Crystal record: LuZnSbO (P4/nmm)

This crystal was derived from YZnSbO (P4/nmm) by replacing Y by Lu.

How was it computed?
The geometry is from r2SCAN (VASP, 520 eV cutoff) under symmetry constraints. Single-point runs followed with the hybrid HSE06 (VASP). Values from PBEsol (VASP) follow a separate relaxation.

Computing times, on virtual CPUs of a shared Intel Xeon server
Method | k-points | One run
r2SCAN (VASP) | 9×9×4 | 4.7 min on 6 CPUs
PBEsol (VASP) | 9×9×4 | 4.5 min on 2 CPUs
mBEEF (VASP) | 9×9×4 | 14 min on 2 CPUs
MN15 (VASP) | 5×5×2 | 13 min on 16 CPUs
HSE06 (VASP) | 5×5×2 | 18 min on 16 CPUs
One run is the wall time to compute the 8-atom cell from scratch, at fixed geometry with those k-points, plus any analysis of its bands, orbitals and charges, which differs between methods.

Spin-orbit coupling is left out of the properties listed below, though the crystal holds Sb.

Where are the atoms?
The crystal is tetragonal (P4/nmm). Its primitive cell in extended XYZ format, in Å:
8
Lattice="4.0163 0 0 0 4.0163 0 0 0 9.3841" pbc="T T T"
O 0 0 4.692
O 2.008 2.008 4.692
Zn 0 0 0
Zn 2.008 2.008 0
Lu 2.008 0 3.692
Lu 0 2.008 5.692
Sb 2.008 0 7.586
Sb 0 2.008 1.798

Lu has 4 O at 2.24 Å.

What does the calculation predict?
Property | r2SCAN | HSE06 | PBEsol
Band gap (eV) | 0.33 | 0.64 | 0.03
Formation energy (eV/atom) | −1.794 | n/a | −1.636
Volume per atom (Å³) | 18.92 | n/a | 18.40
Harmonic-mean electron mass (m_e) | 1.168 | n/a | n/a
Harmonic-mean hole mass (m_e) | 0.30 | n/a | n/a

In r2SCAN the gap is indirect; the valence edge is mainly Sb p; the conduction edge is mainly Zn s and Lu d. MN15 typically makes a semiconductor's gap 1.1 eV too wide. The hybrid MN15 in the program VASP disagrees on the band gap, giving 1.69 eV.

What is known of its stability?
At 0 K, the machine-learned potential MACE-MPA-0 finds a vibration that is very soft or unstable.